Crystal record: Na3FeTi7O17 (Cm)

The starting structure is that of K3Ti8O17 (Cm), with the Ti on one of its sites replaced by Fe, and K replaced by Na.

VASP relaxed the atoms and the lattice in PBE+U, with PBE PAW potentials (O, Na_pv, Ti_pv, Fe_pv), a 520 eV cutoff, Gaussian smearing of 0.05 eV, U = 5.3 eV on Fe d and 6×6×2 k-points along the computed cell's own vectors. r2SCAN was run once at that geometry, with no U, from the same starting spins. The spins are collinear and spin–orbit coupling is left out, so no moment has an orbital part. An atom's moment is the part within a sphere round it, so the atoms' moments needn't add up to the cell's. In a test, such moments on V to Ni lay typically 0.2 to 0.4 μB from measured ordered moments.

Computing times, on virtual CPUs of a shared Intel Xeon server
Method | k-points | Work | Runs | Total CPU time
PBE+U (VASP) | 6×6×2 | 1 cell of 28 atoms, relaxed | 2 | 2.2 h
r2SCAN (VASP) | 6×6×2 | 1 cell of 28 atoms, fixed geometry | 1 | 2.6 h
A total includes any relaxation, mostly from another method's geometry, and further runs for band edges, spin states, other properties or references, whose cells and meshes can differ.

The PBE+U formation energy is against the pure elements, each relaxed by the same method but with no U on Fe. It includes the fitted corrections of Wang et al. (2021) that the Materials Project uses: −0.687 eV for each O and −2.256 eV for each Fe. In a test on known compounds, such values lay typically 0.05 eV per atom from measured enthalpies, and over 0.18 in one case of ten. It doesn't show whether the crystal is stable against other compounds.

The crystal is monoclinic (Cm). Its 28-atom cell in POSCAR format:
Na3FeTi7O17
1.0
0 -3.7707 0
-7.6344 1.8854 0.0448
1.1466 0 -12.2152
O Na Ti Fe
17 3 7 1
Direct
0.8317 0.6633 0.0712
0.1582 0.3165 0.9301
0.7261 0.4523 0.567
0.2755 0.551 0.4368
0.6389 0.2777 0.092
0.3639 0.7279 0.9197
0.6829 0.3659 0.3278
0.3185 0.6369 0.6759
0.9017 0.8035 0.5402
0.0978 0.1956 0.4651
0.9979 0.9958 0.0093
0.8542 0.7085 0.2982
0.141 0.2819 0.7025
0.776 0.552 0.8127
0.2273 0.4547 0.1888
0.9469 0.8937 0.7841
0.0524 0.1048 0.2279
0.5596 0.1193 0.8127
0.4579 0.9158 0.1669
0.4989 0.9977 0.4979
0.8557 0.7114 0.6814
0.1436 0.2872 0.3252
0.7622 0.5244 0.1787
0.8882 0.7763 0.934
0.1165 0.233 0.0614
0.8061 0.6123 0.4292
0.1922 0.3845 0.5779
0.241 0.4821 0.8242

Spin moments in μB, in the same order of atoms:
PBE+U: 0.00 0.10 0.00 0.00 0.00 0.07 0.00 0.05 0.00 0.00 0.00 0.00 0.08 0.16 0.00 0.00 0.00 0.00 0.00 0.00 0.01 0.00 0.00 0.01 0.05 0.00 0.02 4.30
r2SCAN: 0.00 0.14 0.00 0.00 0.01 0.09 0.00 0.06 0.00 0.00 0.01 0.00 0.10 0.21 0.00 0.00 0.00 0.00 0.00 0.00 0.01 0.00 0.00 0.01 0.05 0.00 0.02 4.12

Property | Method and value
Net spin moment of the 28-atom cell | PBE+U gives 5.00 μB, r2SCAN gives 5.00 μB
Formation energy | PBE+U gives −3.126 eV/atom
Volume | PBE+U gives 12.55 Å³ per atom

In PBE+U the state given has parallel spins, and a gap at the computed k-points. Its spins started with sizes of 0.6 μB on Ti and 5 μB on Fe. The crystal was relaxed from a start with parallel spins. No other order was tried, so the true one is left open. The relaxation kept the symmetry of the atoms and their starting spins. Any distortions of under 0.02 Å were then averaged out.